Relaxed structures: HfSeTe

A uniaxial stress strained HfSeTe along [11-20]. Positive strain is tensile. The atoms and the rest of the lattice relaxed, so that the only stress is the imposed one.

HfSeTe (P3m1), relaxed in r2SCAN+D3(BJ):
{"group": "P3m1", "cell": {"a": 3.854, "c": 19.554}, "sites": [["Hf", "1a", 0, 0, 0.3322], ["Hf", "1a", 0, 0, 0.6627], ["Hf", "1a", 0, 0, 0.999], ["Se", "1b", "1/3", "2/3", 0.0764], ["Se", "1c", "2/3", "1/3", 0.5875], ["Se", "1c", "2/3", "1/3", 0.9216], ["Te", "1b", "1/3", "2/3", 0.424], ["Te", "1b", "1/3", "2/3", 0.7562], ["Te", "1c", "2/3", "1/3", 0.2404]]}

HfSeTe (P3m1), relaxed in rVV10:
{"group": "P3m1", "cell": {"a": 3.885, "c": 19.588}, "sites": [["Hf", "1a", 0, 0, 0.3319], ["Hf", "1a", 0, 0, 0.6629], ["Hf", "1a", 0, 0, 0.9988], ["Se", "1b", "1/3", "2/3", 0.0781], ["Se", "1c", "2/3", "1/3", 0.5861], ["Se", "1c", "2/3", "1/3", 0.9197], ["Te", "1b", "1/3", "2/3", 0.4258], ["Te", "1b", "1/3", "2/3", 0.7585], ["Te", "1c", "2/3", "1/3", 0.2382]]}

HfSeTe (P3m1), relaxed in HSE06+D3(BJ):
{"group": "P3m1", "cell": {"a": 3.788, "c": 18.766}, "sites": [["Hf", "1a", 0, 0, 0.3323], ["Hf", "1a", 0, 0, 0.663], ["Hf", "1a", 0, 0, 0.9987], ["Se", "1b", "1/3", "2/3", 0.0806], ["Se", "1c", "2/3", "1/3", 0.5832], ["Se", "1c", "2/3", "1/3", 0.9169], ["Te", "1b", "1/3", "2/3", 0.4287], ["Te", "1b", "1/3", "2/3", 0.7608], ["Te", "1c", "2/3", "1/3", 0.236]]}

HfSeTe (P3m1), +1.2% uniaxial strain along [11-20], relaxed in r2SCAN+D3(BJ):
{"group": "Cm", "cell": {"a": 6.662, "b": 3.901, "c": 19.503, "beta": 90.25}, "sites": [["Hf", "2a", 0.0003, 0, 0.3373], ["Hf", "2a", 0.5, 0.5, 0.6678], ["Hf", "2a", 0.5, 0.5, 0.0011], ["Se", "2a", 0.1666, 0.5, 0.4122], ["Se", "2a", 0.1667, 0.5, 0.0782], ["Se", "2a", 0.3332, 0, 0.9239], ["Te", "2a", 0.1665, 0.5, 0.7594], ["Te", "2a", 0.3334, 0, 0.244], ["Te", "2a", 0.3335, 0, 0.5762]]}

HfSeTe (P3m1), +1.2% uniaxial strain along [11-20], relaxed in rVV10:
{"group": "Cm", "cell": {"a": 6.714, "b": 3.931, "c": 19.528, "beta": 90.26}, "sites": [["Hf", "2a", 0, 0, 0.0012], ["Hf", "2a", 0.0002, 0, 0.3371], ["Hf", "2a", 0.4999, 0.5, 0.6681], ["Se", "2a", 0.1666, 0.5, 0.4137], ["Se", "2a", 0.1668, 0.5, 0.0801], ["Se", "2a", 0.3332, 0, 0.9221], ["Te", "2a", 0.1664, 0.5, 0.7615], ["Te", "2a", 0.3333, 0, 0.5744], ["Te", "2a", 0.3335, 0, 0.2417]]}

HfSeTe (P3m1), +1.2% uniaxial strain along [11-20], relaxed in HSE06+D3(BJ):
{"group": "Cm", "cell": {"a": 6.552, "b": 3.834, "c": 18.715, "beta": 90.26}, "sites": [["Hf", "2a", 0, 0, 0.0012], ["Hf", "2a", 0.0003, 0, 0.3371], ["Hf", "2a", 0.5, 0.5, 0.6678], ["Se", "2a", 0.1666, 0.5, 0.4166], ["Se", "2a", 0.1667, 0.5, 0.0827], ["Se", "2a", 0.3332, 0, 0.9196], ["Te", "2a", 0.1665, 0.5, 0.7638], ["Te", "2a", 0.3333, 0, 0.2395], ["Te", "2a", 0.3335, 0, 0.5717]]}

HfSeTe (P3m1), +2.4% uniaxial strain along [11-20], relaxed in r2SCAN+D3(BJ):
{"group": "Cm", "cell": {"a": 6.648, "b": 3.947, "c": 19.456, "beta": 90.52}, "sites": [["Hf", "2a", 0.0006, 0, 0.3373], ["Hf", "2a", 0.4999, 0.5, 0.6678], ["Hf", "2a", 0.5, 0.5, 0.0011], ["Se", "2a", 0.1665, 0.5, 0.4119], ["Se", "2a", 0.1668, 0.5, 0.078], ["Se", "2a", 0.3331, 0, 0.9241], ["Te", "2a", 0.1663, 0.5, 0.7592], ["Te", "2a", 0.3333, 0, 0.2441], ["Te", "2a", 0.3335, 0, 0.5764]]}

HfSeTe (P3m1), +2.4% uniaxial strain along [11-20], relaxed in rVV10:
{"group": "Cm", "cell": {"a": 6.701, "b": 3.978, "c": 19.467, "beta": 90.53}, "sites": [["Hf", "2a", 0.0001, 0, 0.0012], ["Hf", "2a", 0.0004, 0, 0.3371], ["Hf", "2a", 0.4998, 0.5, 0.6681], ["Se", "2a", 0.1665, 0.5, 0.4134], ["Se", "2a", 0.167, 0.5, 0.08], ["Se", "2a", 0.333, 0, 0.9224], ["Te", "2a", 0.1663, 0.5, 0.7614], ["Te", "2a", 0.3333, 0, 0.5746], ["Te", "2a", 0.3335, 0, 0.2419]]}

HfSeTe (P3m1), +2.4% uniaxial strain along [11-20], relaxed in HSE06+D3(BJ):
{"group": "Cm", "cell": {"a": 6.54, "b": 3.879, "c": 18.672, "beta": 90.53}, "sites": [["Hf", "2a", 0.0005, 0, 0.3371], ["Hf", "2a", 0.5, 0.5, 0.6678], ["Hf", "2a", 0.5, 0.5, 0.0012], ["Se", "2a", 0.1665, 0.5, 0.4163], ["Se", "2a", 0.1667, 0.5, 0.0825], ["Se", "2a", 0.3331, 0, 0.9199], ["Te", "2a", 0.1664, 0.5, 0.7636], ["Te", "2a", 0.3332, 0, 0.2397], ["Te", "2a", 0.3336, 0, 0.5719]]}

HfSeTe (P3m1), +3.6% uniaxial strain along [11-20], relaxed in r2SCAN+D3(BJ):
{"group": "Cm", "cell": {"a": 6.633, "b": 3.993, "c": 19.409, "beta": 90.79}, "sites": [["Hf", "2a", 0.0009, 0, 0.3373], ["Hf", "2a", 0.4999, 0.5, 0.6679], ["Hf", "2a", 0.5, 0.5, 0.0012], ["Se", "2a", 0.1664, 0.5, 0.4116], ["Se", "2a", 0.167, 0.5, 0.0778], ["Se", "2a", 0.3329, 0, 0.9244], ["Te", "2a", 0.1662, 0.5, 0.7591], ["Te", "2a", 0.3331, 0, 0.2442], ["Te", "2a", 0.3337, 0, 0.5766]]}

HfSeTe (P3m1), +3.6% uniaxial strain along [11-20], relaxed in rVV10:
{"group": "Cm", "cell": {"a": 6.688, "b": 4.025, "c": 19.407, "beta": 90.81}, "sites": [["Hf", "2a", 0.0001, 0, 0.0013], ["Hf", "2a", 0.0007, 0, 0.3372], ["Hf", "2a", 0.4999, 0.5, 0.6681], ["Se", "2a", 0.1665, 0.5, 0.4132], ["Se", "2a", 0.1671, 0.5, 0.0798], ["Se", "2a", 0.3327, 0, 0.9226], ["Te", "2a", 0.1663, 0.5, 0.7612], ["Te", "2a", 0.3333, 0, 0.242], ["Te", "2a", 0.3334, 0, 0.5748]]}

HfSeTe (P3m1), +3.6% uniaxial strain along [11-20], relaxed in HSE06+D3(BJ):
{"group": "Cm", "cell": {"a": 6.525, "b": 3.925, "c": 18.627, "beta": 90.82}, "sites": [["Hf", "2a", 0.0007, 0, 0.3371], ["Hf", "2a", 0.5, 0.5, 0.6678], ["Hf", "2a", 0.5, 0.5, 0.0013], ["Se", "2a", 0.1664, 0.5, 0.416], ["Se", "2a", 0.1668, 0.5, 0.0823], ["Se", "2a", 0.3329, 0, 0.9202], ["Te", "2a", 0.1665, 0.5, 0.7635], ["Te", "2a", 0.3331, 0, 0.2398], ["Te", "2a", 0.3337, 0, 0.5721]]}

HfSeTe (P3m1), +3.6% uniaxial strain along [11-20], other dimensions held, relaxed in r2SCAN+D3(BJ):
{"group": "Cm", "cell": {"a": 6.676, "b": 3.993, "c": 19.551, "beta": 90.0}, "sites": [["Hf", "2a", 0.0003, 0, 0.3322], ["Hf", "2a", 0.0008, 0, 0.6626], ["Hf", "2a", 0.4998, 0.5, 0.9989], ["Se", "2a", 0.1638, 0.5, 0.5891], ["Se", "2a", 0.1644, 0.5, 0.9231], ["Se", "2a", 0.3352, 0, 0.0749], ["Te", "2a", 0.1635, 0.5, 0.2418], ["Te", "2a", 0.3356, 0, 0.7549], ["Te", "2a", 0.3365, 0, 0.4226]]}

HfSeTe (P3m1), +3.6% uniaxial strain along [11-20], other dimensions held, relaxed in rVV10:
{"group": "Cm", "cell": {"a": 6.729, "b": 4.025, "c": 19.588, "beta": 90.0}, "sites": [["Hf", "2a", 0.0002, 0, 0.6628], ["Hf", "2a", 0.0003, 0, 0.9988], ["Hf", "2a", 0.4999, 0.5, 0.332], ["Se", "2a", 0.1635, 0.5, 0.5877], ["Se", "2a", 0.1648, 0.5, 0.9211], ["Se", "2a", 0.3356, 0, 0.0766], ["Te", "2a", 0.1634, 0.5, 0.2398], ["Te", "2a", 0.3358, 0, 0.757], ["Te", "2a", 0.3364, 0, 0.4243]]}

HfSeTe (P3m1), +3.6% uniaxial strain along [11-20], other dimensions held, relaxed in HSE06+D3(BJ):
{"group": "Cm", "cell": {"a": 6.561, "b": 3.925, "c": 18.763, "beta": 90.0}, "sites": [["Hf", "2a", 0.0001, 0, 0.9986], ["Hf", "2a", 0.0004, 0, 0.6629], ["Hf", "2a", 0.4995, 0.5, 0.3323], ["Se", "2a", 0.164, 0.5, 0.5847], ["Se", "2a", 0.1642, 0.5, 0.9184], ["Se", "2a", 0.3354, 0, 0.079], ["Te", "2a", 0.1635, 0.5, 0.2375], ["Te", "2a", 0.3362, 0, 0.7594], ["Te", "2a", 0.3366, 0, 0.4272]]}
